Relaxed structures: TaWN2

Biaxial strain was applied to TaWN2 in the (010) plane. Positive strain is tensile. Indices refer to the conventional cell of the ordered crystal (Pmm2). On the hexagonal axes of the simpler crystal in which Ta and W aren't told apart, (010) is of the type {11-20}. The atoms and the rest of the lattice relaxed, so that the only stress is the imposed one.

TaWN2 (Pmm2), -0.5% biaxial strain in the (010) plane, relaxed in PBEsol:
{"group": "Pmm2", "cell": {"a": 2.848, "b": 2.897, "c": 4.972}, "sites": [["N", "1a", 0, 0, 0.6678], ["N", "1b", 0, 0.5, 0.1643], ["Ta", "1d", 0.5, 0.5, 0.4994], ["W", "1c", 0.5, 0, 0.0018]]}

TaWN2 (Pmm2), +0.5% biaxial strain in the (010) plane, relaxed in PBEsol:
{"group": "Pmm2", "cell": {"a": 2.876, "b": 2.88, "c": 5.022}, "sites": [["N", "1a", 0, 0, 0.6681], ["N", "1b", 0, 0.5, 0.1648], ["Ta", "1d", 0.5, 0.5, 0.499], ["W", "1c", 0.5, 0, 0.0015]]}

TaWN2 (Pmm2), +1% biaxial strain in the (010) plane, relaxed in PBEsol:
{"group": "Pmm2", "cell": {"a": 2.872, "b": 2.891, "c": 5.047}, "sites": [["N", "1a", 0, 0, 0.3319], ["N", "1c", 0.5, 0, 0.8351], ["Ta", "1d", 0.5, 0.5, 0.5011], ["W", "1b", 0, 0.5, 0.9986]]}

TaWN2 (Pmm2), +1% biaxial strain in the (010) plane, relaxed in r2SCAN:
{"group": "Pmm2", "cell": {"a": 2.885, "b": 2.905, "c": 5.067}, "sites": [["N", "1a", 0, 0, 0.3326], ["N", "1c", 0.5, 0, 0.8348], ["Ta", "1d", 0.5, 0.5, 0.5013], ["W", "1b", 0, 0.5, 0.998]]}

TaWN2 (Pmm2), +1% biaxial strain in the (010) plane, other dimensions held, relaxed in PBEsol:
{"group": "Pmm2", "cell": {"a": 2.888, "b": 2.891, "c": 5.047}, "sites": [["N", "1a", 0, 0, 0.3321], ["N", "1c", 0.5, 0, 0.8351], ["Ta", "1d", 0.5, 0.5, 0.501], ["W", "1b", 0, 0.5, 0.9984]]}
